Tetragonal BaLaFeTiO6 from first principles

BaLaFeTiO6 was modelled from BaLaFeNbO6 (I-4) by replacing Nb by Ti.

r2SCAN: meta-GGA DFT (VASP), gave the structure
HSE06: hybrid DFT (VASP), at the r2SCAN geometry

Computing times, on virtual CPUs of a shared Intel Xeon server
Method | k-points | One run
r2SCAN (VASP) | 8×8×8 | not given
HSE06 (VASP) | 4×4×4 | not given
HSE06+BSE (VASP) | 6×6×6 | not given
PBEsol+DMFT (w2dynamics) | 8×8×8 | 15 min on 8 CPUs
One run is the wall time to compute the 10-atom cell from scratch, at fixed geometry with those k-points, plus any analysis of its bands, orbitals and charges, which differs between methods. The time of a method with +BSE in its name includes its semilocal bands and screening, but not the run whose gap it borrows. DMFT's k-points and times are for primitive cells, which can have fewer atoms, and one run covers its bands and all the iterations of its loop.

Bulk BaLaFeTiO6 was computed with parallel spins. At its relaxed geometry under PBEsol, one antiparallel start ends about 30 meV per magnetic atom lower, so the moment, gap and stability given are not the ground state's.

The crystal is tetragonal (I-4). Its primitive cell in JSON:
{"lattice_angstrom": [[-2.7891, 2.7891, 4.0057], [2.7891, -2.7891, 4.0057], [2.7891, 2.7891, -4.0057]], "species": ["O", "O", "O", "O", "O", "O", "Fe", "Ti", "Ba", "La"], "fractional": [[0.9964, 0.4964, 0.5], [0.5036, 0.0036, 0.5], [0.4818, 0.0585, 0.0072], [0.5254, 0.5182, 0.5767], [0.0513, 0.4746, 0.9928], [0.9415, 0.9487, 0.4233], [0.25, 0.75, 0.5], [0.75, 0.25, 0.5], [0.0, 0.0, 0.0], [0.5, 0.5, 0.0]]}

At 0 K, the machine-learned potential MACE-MPA-0 finds it unstable, with imaginary vibration at the zone centre (down to 86i cm⁻¹).

Property | Method and value
Band gap (eV) | r2SCAN gives 1.15, HSE06 gives 2.88
Formation energy (eV/atom) | r2SCAN gives −3.104
Spin moment per atom (μB) | r2SCAN gives 0.50, HSE06 gives 0.50
Volume per atom (Å³) | r2SCAN gives 12.46

In r2SCAN the valence edge is mainly O p and Fe d; the conduction edge is mainly Fe d. PBEsol in the program VASP disagrees on the band gap, giving 0.12 eV. Local-orbital vdW-DF2 in the program SIESTA disagrees on the band gap, giving 0.30 eV. Dynamical mean-field theory (PBEsol+DMFT in w2dynamics; U = 7.2 eV and J = 0.82 eV on Fe d; a static U of 8 eV on O p; no 4f states) describes the paramagnet at 600 K. Such results depend on U and J, and a gap is typically 0.6 eV off. The paramagnet is an insulator, whose states are 41% Fe d just below the gap and 0% just above. It has a gap of about 2.3 eV and unscreened d moments of up to 4.7 μB. Excitons were added by the Bethe-Salpeter equation (HSE06+BSE, in VASP), on r2SCAN bands moved rigidly to the gap of HSE06. The equation's k-mesh and limited bands can put its refractive index 5% off, or 10% near the absorption edge. HSE06's gap is often 1 to 3 eV too narrow in a wide-gap crystal, and about 1 eV in a thin film, which puts the excitons too low by as much, and an index up to 15% too high. In HSE06+BSE, the mean refractive index at 589 nm is 2.38.

A sample of this composition has been made, with a cell that fits Pm-3m (Shankar et al., 2015).